Relaxed structures: HfSSe

Biaxial strain was applied to HfSSe in the (0001) plane. Positive strain is tensile. The atoms and the rest of the lattice relaxed, so that the only stress is the imposed one.

HfSSe (P3m1), relaxed in HSE06+D3(BJ) (VASP):
{"group": "P3m1", "cell": {"a": 3.634, "c": 17.445}, "sites": [["Hf", "1b", "1/3", "2/3", 0.3359], ["Hf", "1b", "1/3", "2/3", 0.6695], ["Hf", "1b", "1/3", "2/3", 0.9904], ["S", "1a", 0, 0, 0.5884], ["S", "1a", 0, 0, 0.9106], ["S", "1c", "2/3", "1/3", 0.7506], ["Se", "1a", 0, 0, 0.245], ["Se", "1c", "2/3", "1/3", 0.0826], ["Se", "1c", "2/3", "1/3", 0.4269]]}

HfSSe (P3m1), relaxed in rev-vdW-DF2 (CP2K):
{"group": "P3m1", "cell": {"a": 3.672, "c": 17.845}, "sites": [["Hf", "1b", "1/3", "2/3", 0.3376], ["Hf", "1b", "1/3", "2/3", 0.671], ["Hf", "1b", "1/3", "2/3", 0.987], ["S", "1a", 0, 0, 0.5914], ["S", "1a", 0, 0, 0.909], ["S", "1c", "2/3", "1/3", 0.7504], ["Se", "1a", 0, 0, 0.2476], ["Se", "1c", "2/3", "1/3", 0.0784], ["Se", "1c", "2/3", "1/3", 0.4276]]}

HfSSe (P3m1), -0.8% biaxial strain in the (0001) plane, relaxed in r2SCAN+D3(BJ) (our DFT code):
{"group": "P3m1", "cell": {"a": 3.661, "c": 18.196}, "sites": [["Hf", "1b", "1/3", "2/3", 0.3363], ["Hf", "1b", "1/3", "2/3", 0.6697], ["Hf", "1b", "1/3", "2/3", 0.9899], ["S", "1a", 0, 0, 0.5916], ["S", "1a", 0, 0, 0.9131], ["S", "1c", "2/3", "1/3", 0.7479], ["Se", "1a", 0, 0, 0.2487], ["Se", "1c", "2/3", "1/3", 0.0788], ["Se", "1c", "2/3", "1/3", 0.424]]}

HfSSe (P3m1), -0.8% biaxial strain in the (0001) plane, relaxed in rVV10 (our DFT code):
{"group": "P3m1", "cell": {"a": 3.701, "c": 18.153}, "sites": [["Hf", "1b", "1/3", "2/3", 0.3366], ["Hf", "1b", "1/3", "2/3", 0.67], ["Hf", "1b", "1/3", "2/3", 0.9891], ["S", "1a", 0, 0, 0.5906], ["S", "1a", 0, 0, 0.9113], ["S", "1c", "2/3", "1/3", 0.7492], ["Se", "1a", 0, 0, 0.247], ["Se", "1c", "2/3", "1/3", 0.0801], ["Se", "1c", "2/3", "1/3", 0.4262]]}

HfSSe (P3m1), -0.8% biaxial strain in the (0001) plane, relaxed in HSE06+D3(BJ) (VASP):
{"group": "P3m1", "cell": {"a": 3.605, "c": 17.499}, "sites": [["Hf", "1b", "1/3", "2/3", 0.3359], ["Hf", "1b", "1/3", "2/3", 0.6695], ["Hf", "1b", "1/3", "2/3", 0.9906], ["S", "1a", 0, 0, 0.5878], ["S", "1a", 0, 0, 0.9102], ["S", "1c", "2/3", "1/3", 0.7511], ["Se", "1a", 0, 0, 0.2445], ["Se", "1c", "2/3", "1/3", 0.0831], ["Se", "1c", "2/3", "1/3", 0.4273]]}

HfSSe (P3m1), -1.6% biaxial strain in the (0001) plane, relaxed in r2SCAN+D3(BJ) (our DFT code):
{"group": "P3m1", "cell": {"a": 3.631, "c": 18.255}, "sites": [["Hf", "1b", "1/3", "2/3", 0.3363], ["Hf", "1b", "1/3", "2/3", 0.6697], ["Hf", "1b", "1/3", "2/3", 0.99], ["S", "1a", 0, 0, 0.5911], ["S", "1a", 0, 0, 0.9127], ["S", "1c", "2/3", "1/3", 0.7483], ["Se", "1a", 0, 0, 0.2483], ["Se", "1c", "2/3", "1/3", 0.0792], ["Se", "1c", "2/3", "1/3", 0.4243]]}

HfSSe (P3m1), -1.6% biaxial strain in the (0001) plane, relaxed in rVV10 (our DFT code):
{"group": "P3m1", "cell": {"a": 3.671, "c": 18.223}, "sites": [["Hf", "1b", "1/3", "2/3", 0.3366], ["Hf", "1b", "1/3", "2/3", 0.67], ["Hf", "1b", "1/3", "2/3", 0.9891], ["S", "1a", 0, 0, 0.5902], ["S", "1a", 0, 0, 0.9109], ["S", "1c", "2/3", "1/3", 0.7497], ["Se", "1a", 0, 0, 0.2466], ["Se", "1c", "2/3", "1/3", 0.0804], ["Se", "1c", "2/3", "1/3", 0.4265]]}

HfSSe (P3m1), -1.6% biaxial strain in the (0001) plane, relaxed in HSE06+D3(BJ) (VASP):
{"group": "P3m1", "cell": {"a": 3.575, "c": 17.555}, "sites": [["Hf", "1b", "1/3", "2/3", 0.3359], ["Hf", "1b", "1/3", "2/3", 0.6695], ["Hf", "1b", "1/3", "2/3", 0.9906], ["S", "1a", 0, 0, 0.5873], ["S", "1a", 0, 0, 0.9098], ["S", "1c", "2/3", "1/3", 0.7515], ["Se", "1a", 0, 0, 0.2441], ["Se", "1c", "2/3", "1/3", 0.0835], ["Se", "1c", "2/3", "1/3", 0.4277]]}

HfSSe (P3m1), -2.4% biaxial strain in the (0001) plane, relaxed in r2SCAN+D3(BJ) (our DFT code):
{"group": "P3m1", "cell": {"a": 3.602, "c": 18.311}, "sites": [["Hf", "1b", "1/3", "2/3", 0.3363], ["Hf", "1b", "1/3", "2/3", 0.6697], ["Hf", "1b", "1/3", "2/3", 0.9901], ["S", "1a", 0, 0, 0.5906], ["S", "1a", 0, 0, 0.9122], ["S", "1c", "2/3", "1/3", 0.7488], ["Se", "1a", 0, 0, 0.2479], ["Se", "1c", "2/3", "1/3", 0.0796], ["Se", "1c", "2/3", "1/3", 0.4247]]}

HfSSe (P3m1), -2.4% biaxial strain in the (0001) plane, relaxed in rVV10 (our DFT code):
{"group": "P3m1", "cell": {"a": 3.642, "c": 18.306}, "sites": [["Hf", "1b", "1/3", "2/3", 0.3366], ["Hf", "1b", "1/3", "2/3", 0.67], ["Hf", "1b", "1/3", "2/3", 0.9891], ["S", "1a", 0, 0, 0.5898], ["S", "1a", 0, 0, 0.9105], ["S", "1c", "2/3", "1/3", 0.7501], ["Se", "1a", 0, 0, 0.2463], ["Se", "1c", "2/3", "1/3", 0.0807], ["Se", "1c", "2/3", "1/3", 0.4269]]}

HfSSe (P3m1), -2.4% biaxial strain in the (0001) plane, relaxed in HSE06+D3(BJ) (VASP):
{"group": "P3m1", "cell": {"a": 3.546, "c": 17.607}, "sites": [["Hf", "1b", "1/3", "2/3", 0.3359], ["Hf", "1b", "1/3", "2/3", 0.6695], ["Hf", "1b", "1/3", "2/3", 0.9907], ["S", "1a", 0, 0, 0.5868], ["S", "1a", 0, 0, 0.9093], ["S", "1c", "2/3", "1/3", 0.752], ["Se", "1a", 0, 0, 0.2437], ["Se", "1c", "2/3", "1/3", 0.084], ["Se", "1c", "2/3", "1/3", 0.4281]]}

HfSSe (P3m1), -2.4% biaxial strain in the (0001) plane, relaxed in rev-vdW-DF2 (CP2K):
{"group": "P3m1", "cell": {"a": 3.584, "c": 18.06}, "sites": [["Hf", "1b", "1/3", "2/3", 0.3374], ["Hf", "1b", "1/3", "2/3", 0.671], ["Hf", "1b", "1/3", "2/3", 0.9874], ["S", "1a", 0, 0, 0.5902], ["S", "1a", 0, 0, 0.9081], ["S", "1c", "2/3", "1/3", 0.7516], ["Se", "1a", 0, 0, 0.2464], ["Se", "1c", "2/3", "1/3", 0.0795], ["Se", "1c", "2/3", "1/3", 0.4284]]}

HfSSe (P3m1), -2.4% biaxial strain in the (0001) plane, other dimensions held, relaxed in r2SCAN+D3(BJ) (our DFT code):
{"group": "P3m1", "cell": {"a": 3.602, "c": 18.134}, "sites": [["Hf", "1b", "1/3", "2/3", 0.3363], ["Hf", "1b", "1/3", "2/3", 0.6698], ["Hf", "1b", "1/3", "2/3", 0.99], ["S", "1a", 0, 0, 0.59], ["S", "1a", 0, 0, 0.9115], ["S", "1c", "2/3", "1/3", 0.7495], ["Se", "1a", 0, 0, 0.2472], ["Se", "1c", "2/3", "1/3", 0.0802], ["Se", "1c", "2/3", "1/3", 0.4255]]}

HfSSe (P3m1), -2.4% biaxial strain in the (0001) plane, other dimensions held, relaxed in rVV10 (our DFT code):
{"group": "P3m1", "cell": {"a": 3.642, "c": 18.081}, "sites": [["Hf", "1b", "1/3", "2/3", 0.3367], ["Hf", "1b", "1/3", "2/3", 0.67], ["Hf", "1b", "1/3", "2/3", 0.989], ["S", "1a", 0, 0, 0.5889], ["S", "1a", 0, 0, 0.9096], ["S", "1c", "2/3", "1/3", 0.7509], ["Se", "1a", 0, 0, 0.2455], ["Se", "1c", "2/3", "1/3", 0.0815], ["Se", "1c", "2/3", "1/3", 0.4279]]}

HfSSe (P3m1), -2.4% biaxial strain in the (0001) plane, other dimensions held, relaxed in HSE06+D3(BJ) (VASP):
{"group": "P3m1", "cell": {"a": 3.546, "c": 17.439}, "sites": [["Hf", "1b", "1/3", "2/3", 0.336], ["Hf", "1b", "1/3", "2/3", 0.6696], ["Hf", "1b", "1/3", "2/3", 0.9904], ["S", "1a", 0, 0, 0.5863], ["S", "1a", 0, 0, 0.9084], ["S", "1c", "2/3", "1/3", 0.7528], ["Se", "1a", 0, 0, 0.2431], ["Se", "1c", "2/3", "1/3", 0.0844], ["Se", "1c", "2/3", "1/3", 0.4288]]}
